Relaxed structures: Mn2Zn5

Films of Mn2Zn5 were cut with (001), (100) or (110) faces. Each has the bulk's composition, and bare surfaces. Indices refer to the conventional cell of the ordered crystal (C2/c). On the hexagonal axes of the simpler crystal in which Mn and Zn aren't told apart, (001) is of the type {11-23}, (100) is of the type {11-24} and (110) is of the type {31-42}. The in-plane lattice was held at the bulk's, and all atoms relaxed.

Mn2Zn5 (C2/c), spin-polarized, not the ground state, relaxed in PBEsol:
{"group": "C2/c", "cell": {"a": 11.717, "b": 4.63, "c": 6.802, "beta": 93.08}, "sites": [["Mn", "8f", 0.0696, 0.1596, 0.1068], ["Zn", "4e", 0, 0.3313, 0.75], ["Zn", "8f", 0.1389, 0.3332, 0.4584], ["Zn", "8f", 0.2137, 0.1607, 0.8262]]}

The (001) surface of Mn2Zn5 (C2/c), 10.2 Å film, spin-polarized, not the ground state, relaxed in r2SCAN:
21
Lattice="6.4336 0.0115 0 -1.7272 4.375 0 0 0 22.6495" pbc="T T F"
Zn 4.039 0.895 6.538
Mn 0.388 1.061 6.805
Zn 2.454 2.724 7.202
Zn 5.055 2.867 7.794
Zn 2.398 0.027 8.28
Mn 5.098 0.301 8.84
Zn 0.727 1.941 9.33
Zn 3.364 2.121 9.806
Mn -0.981 3.783 10.33
Zn 1.652 3.971 10.792
Zn 5.449 1.255 11.325
Zn 1.659 1.446 11.858
Mn 3.71 3.107 12.319
Zn -0.054 3.3 12.843
Zn 3.721 0.594 13.32
Mn -0.078 0.786 13.81
Zn 2.081 2.43 14.37
Zn 4.635 2.701 14.855
Zn 0.198 4.362 15.447
Mn 4.57 0.183 15.845
Zn 0.29 1.944 16.112

The (001) surface of Mn2Zn5 (C2/c), 10.2 Å film, spin-polarized, not the ground state, relaxed in PBEsol:
21
Lattice="6.2992 -0.0022 0 -1.7003 4.3068 0 0 0 22.6495" pbc="T T F"
Zn 3.964 0.832 6.679
Mn 0.288 0.953 7.054
Zn 2.329 2.625 7.33
Zn 4.927 2.795 7.905
Zn 2.314 0.061 8.403
Mn 4.986 0.246 8.928
Zn 0.647 1.905 9.414
Zn 3.312 2.102 9.889
Mn -1.033 3.764 10.338
Zn 1.611 3.897 10.798
Zn 5.32 1.252 11.325
Zn 1.624 1.413 11.852
Mn 3.646 3.122 12.311
Zn -0.093 3.247 12.761
Zn 3.688 0.617 13.235
Mn -0.048 0.748 13.722
Zn 2.03 2.438 14.246
Zn 4.554 2.648 14.745
Zn 0.268 4.301 15.319
Mn 4.601 0.167 15.595
Zn 0.298 1.874 15.971

The (100) surface of Mn2Zn5 (C2/c), 11.7 Å film, spin-polarized, not the ground state, relaxed in r2SCAN:
28
Lattice="4.7036 0 0 0 7.0718 0 0 0 23.8419" pbc="T T F"
Zn 3.334 1.242 6.548
Zn 1.37 4.778 6.548
Zn 0.936 0.126 7.129
Zn 3.767 3.662 7.129
Mn 1.43 2.573 7.902
Mn 3.274 6.109 7.902
Zn 3.904 1.484 9.034
Zn 0.8 5.02 9.034
Mn 1.58 0.415 9.745
Mn 3.123 3.95 9.745
Zn 0.801 2.852 10.605
Zn 3.903 6.388 10.605
Zn 3.119 1.85 11.532
Zn 1.585 5.386 11.532
Zn 0.767 0.726 12.31
Zn 3.936 4.262 12.31
Zn 1.551 3.26 13.237
Zn 3.153 6.796 13.237
Mn 3.932 2.161 14.097
Mn 0.771 5.697 14.097
Zn 1.552 1.092 14.808
Zn 3.152 4.628 14.808
Mn 3.781 0.003 15.94
Mn 0.922 3.539 15.94
Zn 3.288 2.45 16.713
Zn 1.416 5.986 16.713
Zn 0.982 1.334 17.294
Zn 3.722 4.869 17.294

The (100) surface of Mn2Zn5 (C2/c), 11.7 Å film, spin-polarized, not the ground state, relaxed in PBEsol:
28
Lattice="4.6303 0 0 0 6.8017 0 0 0 23.8419" pbc="T T F"
Zn 3.132 1.022 6.6
Zn 1.498 4.423 6.6
Zn 0.819 0.023 7.264
Zn 3.811 3.424 7.264
Mn 1.507 2.388 8.072
Mn 3.124 5.788 8.072
Zn 3.857 1.406 9.032
Zn 0.774 4.807 9.032
Mn 1.586 0.391 9.771
Mn 3.044 3.791 9.771
Zn 0.784 2.733 10.601
Zn 3.846 6.133 10.601
Zn 3.052 1.789 11.524
Zn 1.578 5.19 11.524
Zn 0.737 0.688 12.318
Zn 3.893 4.089 12.318
Zn 1.531 3.146 13.241
Zn 3.1 6.547 13.241
Mn 3.902 2.087 14.071
Mn 0.729 5.488 14.071
Zn 1.541 1.071 14.81
Zn 3.089 4.472 14.81
Mn 3.822 0.09 15.77
Mn 0.809 3.491 15.77
Zn 3.134 2.454 16.578
Zn 1.496 5.855 16.578
Zn 0.817 1.456 17.242
Zn 3.813 4.857 17.242

The (110) surface of Mn2Zn5 (C2/c), 8.6 Å film, spin-polarized, not the ground state, relaxed in r2SCAN:
28
Lattice="7.0718 -0.0551 0 -0.371 6.4232 0 0 0 21.3577" pbc="T T F"
Zn -0.017 3.755 6.621
Zn 4.632 2.578 6.915
Zn 4.971 5.125 7.21
Mn 2.491 4.095 7.288
Zn 3.222 0.41 7.565
Mn 0.426 5.818 8.093
Zn 1.111 1.987 8.197
Zn 5.729 0.882 8.577
Mn 6.069 3.503 9.076
Zn 3.56 2.503 9.319
Mn 3.852 5.157 9.543
Zn 1.464 4.08 9.88
Zn 2.146 0.29 10.239
Zn 6.267 5.704 10.552
Zn 0.105 1.88 10.806
Zn 4.596 0.871 11.119
Zn 4.907 3.504 11.478
Mn 2.519 2.428 11.815
Zn 2.812 5.081 12.039
Mn 0.302 4.081 12.282
Zn 1.013 0.279 12.781
Zn 5.261 5.597 13.161
Mn 5.945 1.766 13.265
Zn 3.521 0.751 13.793
Zn 1.401 2.459 14.148
Mn 3.88 3.489 14.069
Zn 1.739 5.007 14.443
Zn 6.389 3.829 14.737

The (110) surface of Mn2Zn5 (C2/c), 8.6 Å film, spin-polarized, not the ground state, relaxed in PBEsol:
28
Lattice="6.8017 -0.0036 0 -0.3111 6.2915 0 0 0 21.3577" pbc="T T F"
Zn 0.05 3.827 6.598
Zn 4.404 2.59 6.944
Zn 4.759 5.154 7.213
Mn 2.383 4.105 7.547
Zn 3.009 0.412 7.597
Zn 1.032 1.965 8.123
Mn 0.399 5.684 8.237
Zn 5.495 0.94 8.656
Mn 5.858 3.564 8.947
Zn 3.448 2.511 9.356
Mn 3.757 5.095 9.53
Zn 1.408 4.016 9.975
Zn 2.091 0.349 10.173
Zn 6.09 5.578 10.598
Zn 0.092 1.9 10.76
Zn 4.403 0.836 11.184
Zn 4.774 3.461 11.382
Mn 2.426 2.382 11.827
Zn 2.735 4.966 12.001
Mn 0.324 3.913 12.411
Zn 0.998 0.246 12.701
Mn 5.783 1.793 13.121
Zn 5.15 5.512 13.235
Zn 3.484 0.774 13.76
Mn 3.799 3.373 13.81
Zn 1.423 2.323 14.145
Zn 1.778 4.888 14.414
Zn 6.132 3.65 14.759
